Computed properties of LaLuW2O8 (C2)

This crystal was derived from LuMoO4 (C2/c) by replacing Mo by W, then replacing 50% of the Lu by La in an ordered pattern.

How was it computed?
r2SCAN: meta-GGA DFT (VASP), gave the structure
HSE06: hybrid DFT (VASP), at the r2SCAN geometry
PBEsol: plane-wave DFT (VASP), relaxed for itself
PET-OMAD-S: machine-learned potential, relaxed for itself

Computing times, on virtual CPUs of a shared Intel Xeon server
Method | k-points | One run
r2SCAN (VASP) | 7×7×8 | not given
r2SCAN (GPAW) | 7×7×8 | 38 min on 8 CPUs
PBEsol (VASP) | 7×7×8 | not given
HSE06 (VASP) | 6×6×8 | not given
PET-OMAD-S | n/a | under 1 s on 1 CPU
One run is the wall time to compute the 12-atom cell from scratch, at fixed geometry with those k-points, plus any analysis of its bands, orbitals and charges, which differs between methods. HSE06 (VASP) takes its exact exchange from every second k-point along each axis.

Spin-orbit coupling is left out of the properties listed below, though the crystal holds W. The density of states is a broadened average over interpolated bands, and can be 20% or more from the value at the Fermi level itself.

What does the calculation predict?
Property | Method and value
Band gap (eV) | r2SCAN gives 0.06, HSE06 gives 0.89, PBEsol gives 0.00
Formation energy (eV/atom) | r2SCAN gives −2.892, PBEsol gives −2.726
Volume per atom (Å³) | r2SCAN gives 12.67, PBEsol gives 12.46, PET-OMAD-S gives 12.96
Bulk modulus (GPa) | PET-OMAD-S gives 98
Density of states within 0.4 eV of E_F (states/eV per atom) | PBEsol gives 0.43

What is known of its stability?
At 0 K, PET-OMAD-S finds no imaginary vibration in a supercell of 24 atoms. Its r2SCAN energy of mixing from LuWO4 and LaWO4 in the C2/c structure is +12 meV/atom.

Where are the atoms?
Monoclinic, C2 (No. 5), with a = 6.818 Å, b = 11.250 Å, c = 5.055 Å, β = 128.4°
O 4c (0.359, 0.7993, 0.100), 4c (0.105, 0.7087, 0.345), 4c (0.238, 0.4638, 0.468), 4c (0.263, 0.0230, 0.039)
W 2b (0, 0.5958, 1/2), 2a (0, 0.4131, 0)
La 2b (0, 0.1347, 1/2)
Lu 2a (0, 0.8669, 0)